Triclinic Ag2GeS3 from first principles

Ag2GeS3 was modelled from Ag2GeS3 (Imm2) by rearranging the Ge and Ag atoms into a pattern of space group P1.

We optimised the atoms and lattice with plane-wave PBEsol in GPAW. We then ran r2SCAN (VASP) on the result.

Computing times, on virtual CPUs of a shared Intel Xeon server
Method | k-points | One run
PBEsol (GPAW) | 5×5×5 | 2.7 min on 8 CPUs
r2SCAN (VASP) | 5×5×5 | not given
HSE06 (VASP) | 3×3×3 | not given
One run is the wall time to compute the 12-atom cell from scratch, at fixed geometry with those k-points, plus any analysis of its bands, orbitals and charges, which differs between methods.

A machine-learned potential finds that this structure, once disturbed, distorts and gains at least 20 meV per atom. The relaxed crystal lies within 0.1 Å of the higher symmetry Cm. In a test of crystals so near a higher symmetry, about one in twenty had stopped over 1 meV per atom short of its minimum. The formation energy's elemental references include the S8 molecule. The density of states is a broadened average over interpolated bands, and can be 20% or more from the value at the Fermi level itself.

The crystal is triclinic, P1 (No. 1), with a = 6.792 Å, b = 6.877 Å, c = 6.895 Å, α = 119.3°, β = 99.9°, γ = 100.2°. Its sites are S (0.117, 0.374, 0.338), (0.631, 0.871, 0.874), (0.118, 0.733, 0.065), (0.640, 0.215, 0.548), (0.120, 0.005, 0.708), (0.631, 0.542, 0.207); Ge (0.977, 0.989, 0.990), (0.977, 0.659, 0.323); Ag (0.506, 0.492, 0.501), (0.512, 0.170, 0.829), (0.022, 0.335, 0.670), (0.515, 0.850, 0.182).

Method | Formation energy (eV/atom) | Volume per atom (Å³) | Density of states within 0.4 eV of E_F (states/eV per atom)
PBEsol | −0.119 | 21.96 | 0.40
r2SCAN | n/a | n/a | 0.36

It has no band gap in PBEsol, and the states at the Fermi level are mainly S p and Ag d. The machine-learned potential SevenNet-l3i5 has no result, as it relaxes the crystal to another structure.

A sample of this composition has been made, with a cell that fits Cmc21 (Skaggs et al., 2022).

In PBEsol another ordering, of space group Cc, lies 115 meV/atom lower.